Relaxed structures: InGaN2

In InGaN2, one N atom in 18 (site 5 of 6) was replaced by C, O or P. All runs used one cell of 36 atoms, in which the atoms and the lattice relaxed.

InGaN2 (P3m1), relaxed in LDA (Quantum ESPRESSO):
{"group": "P3m1", "cell": {"a": 3.319, "c": 16.35}, "sites": [["Ga", "1a", 0, 0, 0.4974], ["Ga", "1a", 0, 0, 0.8304], ["Ga", "1c", "2/3", "1/3", 0.3437], ["In", "1a", 0, 0, 0.1765], ["In", "1c", "2/3", "1/3", 0.6636], ["In", "1c", "2/3", "1/3", 0.9967], ["N", "1a", 0, 0, 0.3079], ["N", "1a", 0, 0, 0.614], ["N", "1a", 0, 0, 0.9472], ["N", "1c", "2/3", "1/3", 0.1262], ["N", "1c", "2/3", "1/3", 0.4617], ["N", "1c", "2/3", "1/3", 0.7948]]}

C substituting for N (site 5 of 6) in InGaN2 (P3m1), 1 in 18, relaxed in LDA (Quantum ESPRESSO):
{"group": "P31m", "cell": {"a": 5.744, "c": 16.443}, "sites": [["C", "1a", 0, 0, 0.0536], ["Ga", "1a", 0, 0, 0.1707], ["Ga", "1a", 0, 0, 0.5025], ["Ga", "2b", "1/3", "2/3", 0.1704], ["Ga", "2b", "1/3", "2/3", 0.5031], ["Ga", "3c", 0, 0.3326, 0.6559], ["In", "1a", 0, 0, 0.8238], ["In", "2b", "1/3", "2/3", 0.8214], ["In", "3c", 0, 0.3324, 0.0014], ["In", "3c", 0, 0.3343, 0.3373], ["N", "1a", 0, 0, 0.3864], ["N", "1a", 0, 0, 0.6927], ["N", "2b", "1/3", "2/3", 0.0526], ["N", "2b", "1/3", "2/3", 0.3873], ["N", "2b", "1/3", "2/3", 0.6912], ["N", "3c", 0, 0.3327, 0.5386], ["N", "3c", 0, 0.3363, 0.8725], ["N", "3c", 0, 0.3363, 0.207]]}

O substituting for N (site 5 of 6) in InGaN2 (P3m1), 1 in 18, relaxed in LDA (Quantum ESPRESSO):
{"group": "P31m", "cell": {"a": 5.743, "c": 16.441}, "sites": [["Ga", "1a", 0, 0, 0.1754], ["Ga", "1a", 0, 0, 0.5029], ["Ga", "2b", "1/3", "2/3", 0.1708], ["Ga", "2b", "1/3", "2/3", 0.5029], ["Ga", "3c", 0, 0.3335, 0.6556], ["In", "1a", 0, 0, 0.8213], ["In", "2b", "1/3", "2/3", 0.8221], ["In", "3c", 0, 0.3337, 0.3374], ["In", "3c", 0, 0.3392, 0.0011], ["N", "1a", 0, 0, 0.3861], ["N", "1a", 0, 0, 0.6909], ["N", "2b", "1/3", "2/3", 0.054], ["N", "2b", "1/3", "2/3", 0.3863], ["N", "2b", "1/3", "2/3", 0.6913], ["N", "3c", 0, 0.3316, 0.8737], ["N", "3c", 0, 0.3324, 0.2051], ["N", "3c", 0, 0.3334, 0.5379], ["O", "1a", 0, 0, 0.0561]]}

P substituting for N (site 5 of 6) in InGaN2 (P3m1), 1 in 18, relaxed in LDA (Quantum ESPRESSO):
{"group": "P31m", "cell": {"a": 5.801, "c": 16.58}, "sites": [["Ga", "1a", 0, 0, 0.1852], ["Ga", "1a", 0, 0, 0.5022], ["Ga", "2b", "1/3", "2/3", 0.1722], ["Ga", "2b", "1/3", "2/3", 0.5047], ["Ga", "3c", 0, 0.3299, 0.6548], ["In", "1a", 0, 0, 0.8264], ["In", "2b", "1/3", "2/3", 0.8157], ["In", "3c", 0, 0.3372, 0.341], ["In", "3c", 0, 0.3756, 0.9953], ["N", "1a", 0, 0, 0.3864], ["N", "1a", 0, 0, 0.6939], ["N", "2b", "1/3", "2/3", 0.0556], ["N", "2b", "1/3", "2/3", 0.3896], ["N", "2b", "1/3", "2/3", 0.6875], ["N", "3c", 0, 0.3311, 0.5384], ["N", "3c", 0, 0.3385, 0.2111], ["N", "3c", 0, 0.343, 0.8679], ["P", "1a", 0, 0, 0.05]]}
